Relaxed structures: MgSnSTe

In MgSnSTe at 1.5 GPa, every Mg atom was replaced by Hg or Pb. Each began in the structure of MgSnSTe, and the atoms and the lattice relaxed at 1.5 GPa within its symmetry.

HgSnSTe (P4/mmm), at 1.5 GPa, relaxed in PBE (Quantum ESPRESSO):
{"group": "P4/mmm", "cell": {"a": 4.113, "c": 6.268}, "sites": [["Hg", "1d", 0.5, 0.5, 0.5], ["S", "1c", 0.5, 0.5, 0], ["Sn", "1a", 0, 0, 0], ["Te", "1b", 0, 0, 0.5]]}

PbSnSTe (P4/mmm), at 1.5 GPa, relaxed in PBE (Quantum ESPRESSO):
{"group": "P4/mmm", "cell": {"a": 4.391, "c": 6.163}, "sites": [["Pb", "1d", 0.5, 0.5, 0.5], ["S", "1c", 0.5, 0.5, 0], ["Sn", "1a", 0, 0, 0], ["Te", "1b", 0, 0, 0.5]]}
